Y2NiF8 (C2/m)

The starting structure is a calculated one from the Alexandria database (agm005894971).

Method
We optimised the atoms and lattice with plane-wave HSE06, keeping the symmetry. For comparison we relaxed it with r2SCAN.

Computing times, on virtual CPUs of a shared AMD EPYC server
Method | k-points | One run
HSE06 | 4×4×6 | 70 s on 4 CPUs
r2SCAN | 4×4×6 | 73 s on 1 CPU
r2SCAN+rVV10 | 4×4×6 | 40 s on 1 CPU
HSEsol | 3×3×3 | 70 s on 1 CPU
PBEsol+DMFT (w2dynamics) | 8×6×6 | not given
One run is the wall time to compute the 11-atom cell from scratch, at fixed geometry with those k-points, plus any analysis of its bands, orbitals and charges, which differs between methods. DMFT's k-points and times are for primitive cells, which can have fewer atoms, and one run covers its bands and all the iterations of its loop.

Bulk Y2NiF8 was computed with parallel spins. At its relaxed geometry under PBEsol, the lower of two antiparallel starts ends within 15 meV per magnetic atom, so the true order is left open.

Properties
Band gap (eV): HSE06 gives 6.25, r2SCAN gives 3.28
Formation energy (eV/atom): HSE06 gives −3.805, r2SCAN gives −3.835
Spin moment per atom (μB): HSE06 gives 0.18, r2SCAN gives 0.18
Volume per atom (Å³): HSE06 gives 13.15, r2SCAN gives 12.96

PBEsol in a DFT program disagrees on the band gap, giving 1.36 eV. Dynamical mean-field theory (PBEsol+DMFT in w2dynamics; U = 8.9 eV and J = 0.93 eV on Ni d; a static U of 12 eV on F p) describes the paramagnet at 600 K. Such results depend on U and J, and a gap is typically 0.6 eV off. The paramagnet is an insulator, whose states are 87% Ni d just below the gap and 80% just above. It has a gap of about 7.8 eV and unscreened d moments of up to 1.9 μB.

Stability
At 0 K, PBEsol in a DFT program finds no imaginary vibration at the zone centre, though the machine-learned potential PET-OMat-S finds it unstable, with imaginary vibration in a supercell of 22 atoms (down to 43i cm⁻¹).

Structure
The crystal is monoclinic (C2/m). Its primitive cell in JSON:
{"lattice_angstrom": [[4.7145, -3.525, 0.0009], [4.7145, 3.525, 0.0009], [-1.4729, 0.0, 4.3518]], "species": ["F", "F", "F", "F", "F", "F", "F", "F", "Ni", "Y", "Y"], "fractional": [[0.1361, 0.1361, 0.766], [0.8639, 0.8639, 0.234], [0.4219, 0.4219, 0.2055], [0.5781, 0.5781, 0.7945], [0.9535, 0.3372, 0.2696], [0.0465, 0.6628, 0.7304], [0.6628, 0.0465, 0.7304], [0.3372, 0.9535, 0.2696], [0.0, 0.0, 0.0], [0.3242, 0.3242, 0.617], [0.6758, 0.6758, 0.383]]}